Relaxed structures: Si

The amount of P in Si was varied, by putting it in place of one Si atom (site 2 of 4) in cells of 46 and 23 atoms. In each cell the atoms and the lattice relaxed.

P substituting for Si (site 2 of 4) in Si (I-43m), 2.17% P, spin-polarized, relaxed in PBE (GPAW):
{"group": "P-43m", "cell": {"a": 10.095}, "sites": [["P", "1a", 0, 0, 0], ["Si", "1b", 0.5, 0.5, 0.5], ["Si", "4e", 0.1349, 0.1349, 0.1349], ["Si", "4e", 0.3643, 0.3643, 0.6358], ["Si", "12h", 0, 0.2504, 0.5], ["Si", "12i", 0.0838, 0.0838, 0.3567], ["Si", "12i", 0.1436, 0.4156, 0.5844]]}

P substituting for Si (site 2 of 4) in Si (I-43m), 4.35% P, spin-polarized, relaxed in PBE (GPAW):
{"group": "I-43m", "cell": {"a": 10.086}, "sites": [["P", "2a", 0, 0, 0], ["Si", "8c", 0.1346, 0.1346, 0.8654], ["Si", "12d", 0, 0.25, 0.5], ["Si", "24g", 0.0837, 0.0837, 0.6437]]}
